Sc4Co3RuC8 (I-42m)

This crystal was derived from ScFeC2 (P4/nmm) by replacing Fe by Ru, then replacing 75% of the Ru by Co in an ordered pattern.

We optimised the atoms and lattice with plane-wave r2SCAN in our DFT code, keeping the symmetry. For comparison we relaxed it with the hybrid HSE06 (our DFT code) and the machine-learned potential SevenNet-0.

Computing times, on virtual CPUs of a shared AMD EPYC server
Method | k-points | One run
r2SCAN (our DFT code) | 7×7×7 | 1.7 min on 1 CPU
r2SCAN (VASP) | 7×7×7 | not given
TASK (VASP) | 7×7×7 | not given
r2SCAN+rVV10 (our DFT code) | 7×7×7 | 2.3 min on 2 CPUs
HISS (our DFT code) | 7×7×7 | 98 s on 12 CPUs
HSE06 (our DFT code) | 7×7×7 | 1.7 min on 12 CPUs
SevenNet-0 | n/a | under 1 s on 1 CPU
One run is the wall time to compute the 16-atom cell from scratch, at fixed geometry with those k-points, plus any analysis of its bands, orbitals and charges, which differs between methods.

The properties listed below are for a state with no moment on Co. The formation energy's elemental references include diamond-cubic C. HSE06 tends to make a metal's bands too wide and its moments too large, so a GGA is often nearer to measurement. The density of states is a broadened average over interpolated bands, and can be 20% or more from the value at the Fermi level itself.

The crystal is tetragonal (I-42m). Its primitive cell in extended XYZ format, in Å:
16
Lattice="-3.3919 3.3919 0 -3.3919 -3.3919 0 3.3919 0 7.2438" pbc="T T T"
C 1.696 0.032 4.719
C -1.696 -0.032 4.719
C -3.424 -1.696 2.525
C -3.36 1.696 2.525
C 1.696 0.051 6.13
C -1.696 -0.051 6.13
C -3.443 -1.696 1.114
C -3.341 1.696 1.114
Sc -5.088 0.006 2.53
Sc -1.696 -0.006 2.53
Sc -0.006 1.696 4.714
Sc 0.006 -1.696 4.714
Co 0 0 0
Co -3.392 0 0
Co -1.696 1.696 0
Ru -1.696 -1.696 0

Method | Formation energy (eV/atom) | Volume per atom (Å³) | Bulk modulus (GPa) | Density of states within 0.4 eV of E_F (states/eV per atom)
r2SCAN | −0.361 | 10.42 | n/a | 0.35
HSE06 | −0.213 | 10.32 | n/a | 0.20
SevenNet-0 | −0.376 | 10.58 | 185 | n/a

It has no band gap in r2SCAN. It has none in HISS or HSE06 either.

At 0 K, PBEsol in our DFT code finds no imaginary vibration at the zone centre. Its r2SCAN energy of mixing from ScRuC2 and ScCoC2 in the P4/nmm structure is +5 meV/atom.